Sc3In2GaN6 (C2)

This crystal was built from ScInN2 (C2; itself made from ScN by substitution) by replacing 33.3% of the In by Ga in an ordered pattern.

VASP relaxed the cell in PBE, with PBE PAW potentials (N, Sc_sv, Ga_d, In_d), a 520 eV cutoff, Gaussian smearing of 0.02 eV. That geometry also served for r2SCAN (VASP). A copy was also relaxed with the machine-learned potential PET-OMat-S+D3(BJ).

Computing times, on virtual CPUs of a shared server
Method | k-points | One run
PBE (VASP) | 5×5×5 | 4.6 min on 1 CPU
r2SCAN (VASP) | 5×5×5 | 4.8 min on 2 CPUs
PET-OMat-S+D3(BJ) | n/a | under 1 s on 1 CPU
One run is the wall time to compute the 12-atom cell from scratch, at fixed geometry with those k-points, plus any analysis of its bands, orbitals and charges, which differs between methods.

Monoclinic, C2 (No. 5), with a = 5.584 Å, b = 9.621 Å, c = 5.586 Å, β = 109.4°
N 4c (0.238, 0.837, 0.241), 4c (0.249, 0.169, 0.240), 4c (0.256, 0.497, 0.235)
Sc 2a (0, 0.333, 0), 2a (0, 0.667, 0), 2b (0, 0.836, 1/2)
Ga 2a (0, 0.997, 0)
In 2b (0, 0.499, 1/2), 2b (0, 0.164, 1/2)

Sc has 6 N at 2.23 to 2.30 Å; In has 6 N at 2.30 to 2.38 Å; Ga has 6 N at 2.18 to 2.28 Å.

At 0 K, PET-OMat-S+D3(BJ) finds no imaginary vibration at the zone centre. Its PBE energy of mixing from ScInN2 and ScGaN2 in the C2 structure is +11 meV/atom.

Property | Method and value
Band gap (eV) | PBE gives 1.82, r2SCAN gives 2.27
Formation energy (eV/atom) | PBE gives −0.793, PET-OMat-S+D3(BJ) gives −1.001
Volume per atom (Å³) | PBE gives 11.79, PET-OMat-S+D3(BJ) gives 11.47
Bulk modulus (GPa) | PET-OMat-S+D3(BJ) gives 191

In PBE the gap is nearly direct; the valence edge is mainly N p.